Relaxed structures: CdTi2SnO6

In CdTi2SnO6, one Sn atom in 4 was replaced by V or Sb. All runs used one cell of 40 atoms, in which the atoms and the lattice relaxed.

V substituting for Sn in CdTi2SnO6 (R3), 1 in 4, spin-polarized, relaxed in PBEsol (VASP):
{"group": "R3", "cell": {"a": 10.506, "c": 15.027}, "sites": [["Cd", "3a", 0, 0, 0.3671], ["Cd", "9b", 0.1607, 0.3338, 0.694], ["O", "9b", 0.0051, 0.175, 0.5774], ["O", "9b", 0.0067, 0.696, 0.5721], ["O", "9b", 0.0208, 0.8512, 0.0971], ["O", "9b", 0.0234, 0.354, 0.1026], ["O", "9b", 0.0318, 0.166, 0.2452], ["O", "9b", 0.1443, 0.6777, 0.0908], ["O", "9b", 0.1605, 0.1327, 0.7447], ["O", "9b", 0.1726, 0.0455, 0.9011], ["Sn", "9b", 0.0032, 0.5058, 0.6375], ["Ti", "3a", 0, 0, 0.1522], ["Ti", "3a", 0, 0, 0.8388], ["Ti", "9b", 0.163, 0.8248, 0.4811], ["Ti", "9b", 0.1662, 0.3414, 0.1871], ["V", "3a", 0, 0, 0.6495]]}

Sb substituting for Sn in CdTi2SnO6 (R3), 1 in 4, relaxed in PBEsol (VASP):
{"group": "R3", "cell": {"a": 10.46, "c": 15.779}, "sites": [["Cd", "3a", 0, 0, 0.3655], ["Cd", "9b", 0.1663, 0.3391, 0.6957], ["O", "9b", 0.0023, 0.6965, 0.5708], ["O", "9b", 0.0052, 0.1801, 0.569], ["O", "9b", 0.021, 0.3533, 0.1014], ["O", "9b", 0.0232, 0.8536, 0.1006], ["O", "9b", 0.0243, 0.1639, 0.2411], ["O", "9b", 0.1443, 0.6737, 0.0937], ["O", "9b", 0.1617, 0.1477, 0.7634], ["O", "9b", 0.1742, 0.0372, 0.9047], ["Sb", "3a", 0, 0, 0.6291], ["Sn", "9b", 0.0011, 0.5047, 0.6327], ["Ti", "3a", 0, 0, 0.1575], ["Ti", "3a", 0, 0, 0.845], ["Ti", "9b", 0.0028, 0.5007, 0.8434], ["Ti", "9b", 0.1623, 0.8266, 0.4845]]}
